Computed properties of AlP3N4 (P-6m2)

AlP3N4 was built from AlB3N4 (P-6m2; itself made from BN by substitution) by replacing B by P.

How was it computed?
The geometry is from PBE+D3(BJ) (VASP, 520 eV cutoff) under symmetry constraints.

Computing times, on virtual CPUs of a shared server
Method | k-points | One run
PBE+D3(BJ) (VASP) | 14×14×3 | 55 s on 1 CPU
r2SCAN+rVV10 (VASP) | 14×14×3 | 4 min on 2 CPUs
One run is the wall time to compute the 8-atom cell from scratch, at fixed geometry with those k-points, plus any analysis of its bands, orbitals and charges, which differs between methods.

The cell's proportions changed by 43% as it relaxed. A machine-learned potential finds that this structure, once disturbed, distorts and gains at least 397 meV per atom. The density of states is a broadened average over interpolated bands, and can be 20% or more from the value at the Fermi level itself. The formation energy's elemental references include orthorhombic P.

Where are the atoms?
data_AlP3N4
_symmetry_space_group_name_H-M 'P-6m2'
_symmetry_Int_Tables_number 187
_cell_length_a 3.112
_cell_length_b 3.112
_cell_length_c 10.883
_cell_angle_alpha 90
_cell_angle_beta 90
_cell_angle_gamma 120
loop_
_atom_site_label
_atom_site_fract_x
_atom_site_fract_y
_atom_site_fract_z
P1 0 0 0.2895
P2 0 0 0.5
N1 0.6667 0.3333 0.2701
N2 0.3333 0.6667 0
N3 0.3333 0.6667 0.5
Al1 0 0 0

What does the calculation predict?
Property | PBE+D3(BJ)
Formation energy (eV/atom) | 0.160
Volume per atom (Å³) | 11.41
Density of states at E_F (states/eV per atom) | 0.26

It has no band gap in PBE+D3(BJ), and the states at the Fermi level are mainly N p and P p.

What is known of its stability?
In PBE+D3(BJ) it is unstable against its elements.